V6PtPd (P4/mmm)

The starting structure is that of Fe3Pt (Pm-3m), with half of the Pt replaced by Pd and Fe replaced by V in one ordered arrangement.

Method
We optimised the atoms and lattice with plane-wave PBE in VASP, keeping the symmetry. For comparison we relaxed it with the machine-learned potential MACE-MPA-0.

Computing times, on virtual CPUs of a shared server
Method | k-points | One run
PBE (VASP) | 9×9×6 | 3.9 min on 1 CPU
r2SCAN (VASP) | 9×9×6 | 2.5 min on 4 CPUs
MACE-MPA-0 | n/a | under 1 s on 1 CPU
One run is the wall time to compute the 8-atom cell from scratch, at fixed geometry with those k-points, plus any analysis of its bands, orbitals and charges, which differs between methods.

A machine-learned potential finds that this structure, once disturbed, distorts and gains at least 18 meV per atom. The density of states is a broadened average over interpolated bands, and can be 20% or more from the value at the Fermi level itself.

Structure
Tetragonal, P4/mmm (No. 123), with a = 4.159 Å, c = 6.434 Å
V 1c (1/2, 1/2, 0), 4i (0, 1/2, 0.250), 1d (1/2, 1/2, 1/2)
Pd 1b (0, 0, 1/2)
Pt 1a (0, 0, 0)

Stability
At 0 K, MACE-MPA-0 finds it unstable, with imaginary vibration in a supercell of 64 atoms (down to 74i cm⁻¹).

Properties
Property | Method and value
Formation energy (eV/atom) | PBE gives −0.173, MACE-MPA-0 gives −0.186
Volume per atom (Å³) | PBE gives 13.91, MACE-MPA-0 gives 13.82
Bulk modulus (GPa) | MACE-MPA-0 gives 201
Density of states at E_F (states/eV per atom) | PBE gives 1.29

It has no band gap in PBE, and the states at the Fermi level are mainly V d.